Relaxed structures: Ga6N4PAs

In Ga6N4PAs, every Ga atom was replaced by Al or In. Each began in the structure of Ga6N4PAs, and the atoms and the lattice relaxed within its symmetry.

Ga6N4PAs (P3m1), relaxed in r2SCAN+D4 (doubtful: the result may have an error that comes from the set-up or the analysis):
{"group": "P3m1", "cell": {"a": 3.404, "c": 16.959}, "sites": [["As", "1b", "1/3", "2/3", 0.6369], ["Ga", "1a", 0, 0, 0.0021], ["Ga", "1a", 0, 0, 0.2968], ["Ga", "1a", 0, 0, 0.7073], ["Ga", "1b", "1/3", "2/3", 0.1493], ["Ga", "1b", "1/3", "2/3", 0.4955], ["Ga", "1b", "1/3", "2/3", 0.8545], ["N", "1a", 0, 0, 0.117], ["N", "1a", 0, 0, 0.8212], ["N", "1b", "1/3", "2/3", 0.2644], ["N", "1b", "1/3", "2/3", 0.9692], ["P", "1a", 0, 0, 0.4359]]}

Al6N4PAs (P3m1), relaxed in r2SCAN+D4 (doubtful: the result may have an error that comes from the set-up or the analysis):
{"group": "P3m1", "cell": {"a": 3.344, "c": 16.619}, "sites": [["Al", "1a", 0, 0, 0.0021], ["Al", "1a", 0, 0, 0.2879], ["Al", "1a", 0, 0, 0.7152], ["Al", "1b", "1/3", "2/3", 0.1451], ["Al", "1b", "1/3", "2/3", 0.4948], ["Al", "1b", "1/3", "2/3", 0.8589], ["As", "1b", "1/3", "2/3", 0.6408], ["N", "1a", 0, 0, 0.1154], ["N", "1a", 0, 0, 0.8287], ["N", "1b", "1/3", "2/3", 0.2585], ["N", "1b", "1/3", "2/3", 0.9722], ["P", "1a", 0, 0, 0.4304]]}

In6N4PAs (P3m1), relaxed in r2SCAN+D4 (doubtful: the result may have an error that comes from the set-up or the analysis):
{"group": "P3m1", "cell": {"a": 3.738, "c": 18.568}, "sites": [["As", "1b", "1/3", "2/3", 0.6355], ["In", "1a", 0, 0, 0.002], ["In", "1a", 0, 0, 0.2959], ["In", "1a", 0, 0, 0.7064], ["In", "1b", "1/3", "2/3", 0.1485], ["In", "1b", "1/3", "2/3", 0.4953], ["In", "1b", "1/3", "2/3", 0.8546], ["N", "1a", 0, 0, 0.1187], ["N", "1a", 0, 0, 0.822], ["N", "1b", "1/3", "2/3", 0.2655], ["N", "1b", "1/3", "2/3", 0.9709], ["P", "1a", 0, 0, 0.4348]]}

Al6N4PAs (P3m1), held on the lattice of Ga6N4PAs, relaxed in r2SCAN+D4 (doubtful: the result may have an error that comes from the set-up or the analysis):
{"group": "P3m1", "cell": {"a": 3.403, "c": 16.979}, "sites": [["Al", "1a", 0, 0, 0.0024], ["Al", "1a", 0, 0, 0.2886], ["Al", "1a", 0, 0, 0.7148], ["Al", "1b", "1/3", "2/3", 0.1455], ["Al", "1b", "1/3", "2/3", 0.4944], ["Al", "1b", "1/3", "2/3", 0.8591], ["As", "1b", "1/3", "2/3", 0.6417], ["N", "1a", 0, 0, 0.1148], ["N", "1a", 0, 0, 0.8276], ["N", "1b", "1/3", "2/3", 0.2581], ["N", "1b", "1/3", "2/3", 0.9714], ["P", "1a", 0, 0, 0.4315]]}
